Relaxed structures: SrCuO2

In SrCuO2, one Cu atom in 8 was replaced by Cr, Ag or Au. All runs used one cell of 32 atoms, in which the atoms and the lattice relaxed.

Cr substituting for Cu in SrCuO2 (P4/mmm), 1 in 8, spin-polarized, relaxed in r2SCAN:
{"group": "I4/mmm", "cell": {"a": 7.843, "c": 13.769}, "sites": [["Cr", "2a", 0, 0, 0], ["Cu", "2b", 0, 0, 0.5], ["Cu", "4c", 0, 0.5, 0], ["Cu", "4d", 0, 0.5, 0.25], ["Cu", "4e", 0, 0, 0.2463], ["O", "8i", 0, 0.2504, 0], ["O", "8j", 0, 0.2485, 0.5], ["O", "16n", 0, 0.2503, 0.2487], ["Sr", "16m", 0.2472, 0.2472, 0.3736]]}

Cr substituting for Cu in SrCuO2 (P4/mmm), 1 in 8, spin-polarized, relaxed in PBEsol (doubtful):
{"group": "I4/mmm", "cell": {"a": 7.799, "c": 13.662}, "sites": [["Cr", "2b", 0, 0, 0.5], ["Cu", "2a", 0, 0, 0], ["Cu", "4c", 0, 0.5, 0], ["Cu", "4d", 0, 0.5, 0.25], ["Cu", "4e", 0, 0, 0.2556], ["O", "8i", 0, 0.2485, 0], ["O", "8j", 0, 0.2415, 0.5], ["O", "16n", 0, 0.2502, 0.2519], ["Sr", "16m", 0.2458, 0.2458, 0.1267]]}

Ag substituting for Cu in SrCuO2 (P4/mmm), 1 in 8, relaxed in r2SCAN:
{"group": "I4/mmm", "cell": {"a": 7.898, "c": 13.725}, "sites": [["Ag", "2b", 0, 0, 0.5], ["Cu", "2a", 0, 0, 0], ["Cu", "4c", 0, 0.5, 0], ["Cu", "4d", 0, 0.5, 0.25], ["Cu", "4e", 0, 0, 0.2516], ["O", "8i", 0, 0.2481, 0], ["O", "8j", 0, 0.2657, 0.5], ["O", "16n", 0, 0.2499, 0.2508], ["Sr", "16m", 0.2479, 0.2479, 0.1256]]}

Ag substituting for Cu in SrCuO2 (P4/mmm), 1 in 8, relaxed in PBEsol:
{"group": "I4/mmm", "cell": {"a": 7.85, "c": 13.641}, "sites": [["Ag", "2b", 0, 0, 0.5], ["Cu", "2a", 0, 0, 0], ["Cu", "4c", 0, 0.5, 0], ["Cu", "4d", 0, 0.5, 0.25], ["Cu", "4e", 0, 0, 0.2518], ["O", "8i", 0, 0.2479, 0], ["O", "8j", 0, 0.2641, 0.5], ["O", "16n", 0, 0.2499, 0.2508], ["Sr", "16m", 0.2477, 0.2477, 0.1256]]}

Au substituting for Cu in SrCuO2 (P4/mmm), 1 in 8, relaxed in r2SCAN:
{"group": "I4/mmm", "cell": {"a": 7.897, "c": 13.744}, "sites": [["Au", "2b", 0, 0, 0.5], ["Cu", "2a", 0, 0, 0], ["Cu", "4c", 0, 0.5, 0], ["Cu", "4d", 0, 0.5, 0.25], ["Cu", "4e", 0, 0, 0.2524], ["O", "8i", 0, 0.2474, 0], ["O", "8j", 0, 0.2594, 0.5], ["O", "16n", 0, 0.2499, 0.251], ["Sr", "16m", 0.2468, 0.2468, 0.1264]]}

Au substituting for Cu in SrCuO2 (P4/mmm), 1 in 8, relaxed in PBEsol:
{"group": "I4/mmm", "cell": {"a": 7.852, "c": 13.654}, "sites": [["Au", "2a", 0, 0, 0], ["Cu", "2b", 0, 0, 0.5], ["Cu", "4c", 0, 0.5, 0], ["Cu", "4d", 0, 0.5, 0.25], ["Cu", "4e", 0, 0, 0.2473], ["O", "8i", 0, 0.2592, 0], ["O", "8j", 0, 0.2476, 0.5], ["O", "16n", 0, 0.25, 0.249], ["Sr", "16m", 0.2467, 0.2467, 0.3736]]}
